Monoclinic Ta2NbW2Si4 from first principles

This crystal was derived from Ta2NbW2Mo4 (C2/m) by replacing Mo by Si.

How was it computed?
Structure relaxed by r2SCAN in the program VASP. Relaxed separately: PBEsol (Quantum ESPRESSO) and the machine-learned potential PET-OMAD-S.

Computing times, on virtual CPUs of a shared Intel Xeon server
Method | k-points | One run
r2SCAN (VASP) | 11×11×5 | not given
PBEsol (Quantum ESPRESSO) | 11×11×5 | 3.5 min on 16 CPUs
PET-OMAD-S | n/a | under 1 s on 1 CPU
PBEsol+DMFT (w2dynamics) | 10×6×10 | not given
One run is the wall time to compute the 9-atom cell from scratch, at fixed geometry with those k-points, plus any analysis of its bands, orbitals and charges, which differs between methods. DMFT's k-points and times are for primitive cells, which can have fewer atoms, and one run covers its bands and all the iterations of its loop.

The density of states is a broadened average over interpolated bands, and can be 20% or more from the value at the Fermi level itself.

What does the calculation predict?
Formation energy (eV/atom): r2SCAN gives −0.251, PBEsol gives −0.318, PET-OMAD-S gives −0.301
Volume per atom (Å³): r2SCAN gives 15.65, PBEsol gives 15.34, PET-OMAD-S gives 15.38
Bulk modulus (GPa): PET-OMAD-S gives 182
Density of states at E_F (states/eV per atom): r2SCAN gives 0.44, PBEsol gives 0.47

It has no band gap in r2SCAN, and the states at the Fermi level are mainly Ta d and W d. Dynamical mean-field theory (PBEsol+DMFT in w2dynamics; U = 3 eV and J = 0.48 eV on Nb d) describes the paramagnet at 600 K. Such results depend on U and J. The paramagnet is a Fermi liquid. It has a mass enhancement of 1.0 and no large unscreened d moment.

What is known of its stability?
At 0 K, PET-OMAD-S finds no imaginary vibration in a supercell of 72 atoms.

Where are the atoms?
The crystal is monoclinic (C2/m). Its primitive cell in extended XYZ format, in Å:
9
Lattice="0 -3.3773 0 -6.8265 1.6886 0.0978 2.3677 0 -6.1436" pbc="T T T"
Nb 0 0 0
Si -2.262 -1.689 -4.193
Si -2.197 0 -1.853
Si 0.553 -1.689 -1.955
Si -5.012 0 -4.091
Ta -4.25 -1.689 -2.292
Ta -0.209 0 -3.754
W -0.013 -1.689 -6.012
W -4.445 0 -0.034